Relaxed structures: LaPd2Al3

One point defect at a time was put into LaPd2Al3: Al vacancy; Pd-on-Al antisite. The perfect cell has 36 atoms. Its lattice was held, and the atoms relaxed.

A neutral Al vacancy in LaPd2Al3 (P6/mmm), 36-atom cell, relaxed in r2SCAN (VASP):
{"group": "C2/m", "cell": {"a": 16.503, "b": 9.528, "c": 10.123, "beta": 122.92}, "sites": [["Al", "2c", 0, 0, 0.5], ["Al", "4e", 0.25, 0.25, 0], ["Al", "4f", 0.25, 0.25, 0.5], ["Al", "4i", 0.1651, 0.5, 0.4956], ["Al", "4i", 0.1686, 0, 0.0002], ["Al", "8j", 0.0823, 0.2484, 0.0011], ["Al", "8j", 0.0831, 0.2506, 0.5002], ["La", "4i", 0.0818, 0.5, 0.7471], ["La", "4i", 0.0854, 0, 0.2564], ["La", "4i", 0.2491, 0, 0.7462], ["Pd", "8j", 0.0815, 0.3297, 0.2452], ["Pd", "8j", 0.0829, 0.1673, 0.7516], ["Pd", "8j", 0.2498, 0.1665, 0.2507]]}

A neutral Al vacancy in LaPd2Al3 (P6/mmm), 36-atom cell, relaxed in PBEsol (VASP):
{"group": "C2/m", "cell": {"a": 16.407, "b": 9.473, "c": 10.054, "beta": 122.96}, "sites": [["Al", "2c", 0, 0, 0.5], ["Al", "4e", 0.25, 0.25, 0], ["Al", "4f", 0.25, 0.25, 0.5], ["Al", "4i", 0.1655, 0.5, 0.4965], ["Al", "4i", 0.1677, 0, 0.0002], ["Al", "8j", 0.0823, 0.2531, 0.001], ["Al", "8j", 0.0833, 0.2504, 0.5004], ["La", "4i", 0.0817, 0.5, 0.746], ["La", "4i", 0.0851, 0, 0.2556], ["La", "4i", 0.2483, 0, 0.7452], ["Pd", "8j", 0.0819, 0.3317, 0.2463], ["Pd", "8j", 0.0827, 0.1674, 0.752], ["Pd", "8j", 0.2492, 0.1665, 0.25]]}

A neutral Pd-on-Al antisite in LaPd2Al3 (P6/mmm), 36-atom cell, relaxed in r2SCAN (VASP):
{"group": "C2/m", "cell": {"a": 16.503, "b": 9.528, "c": 10.123, "beta": 122.92}, "sites": [["Al", "2c", 0, 0, 0.5], ["Al", "4e", 0.25, 0.25, 0], ["Al", "4f", 0.25, 0.25, 0.5], ["Al", "4i", 0.1662, 0, 0.0001], ["Al", "4i", 0.1666, 0.5, 0.5006], ["Al", "8j", 0.0825, 0.2584, 0.9998], ["Al", "8j", 0.0838, 0.2502, 0.503], ["La", "4i", 0.0808, 0.5, 0.7488], ["La", "4i", 0.0838, 0, 0.2517], ["La", "4i", 0.2477, 0.5, 0.2493], ["Pd", "2b", 0, 0.5, 0], ["Pd", "8j", 0.0838, 0.1653, 0.7511], ["Pd", "8j", 0.0855, 0.3217, 0.2577], ["Pd", "8j", 0.2496, 0.1659, 0.2482]]}

A neutral Pd-on-Al antisite in LaPd2Al3 (P6/mmm), 36-atom cell, relaxed in PBEsol (VASP):
{"group": "C2/m", "cell": {"a": 16.407, "b": 9.473, "c": 10.054, "beta": 122.96}, "sites": [["Al", "2c", 0, 0, 0.5], ["Al", "4e", 0.25, 0.25, 0], ["Al", "4f", 0.25, 0.25, 0.5], ["Al", "4i", 0.1658, 0, 0.0001], ["Al", "4i", 0.1663, 0.5, 0.4999], ["Al", "8j", 0.0828, 0.261, 0.9997], ["Al", "8j", 0.0839, 0.2501, 0.5032], ["La", "4i", 0.0809, 0.5, 0.7487], ["La", "4i", 0.0839, 0, 0.2519], ["La", "4i", 0.2478, 0.5, 0.2494], ["Pd", "2b", 0, 0.5, 0], ["Pd", "8j", 0.0835, 0.1652, 0.7513], ["Pd", "8j", 0.0854, 0.322, 0.2573], ["Pd", "8j", 0.2492, 0.1657, 0.2481]]}
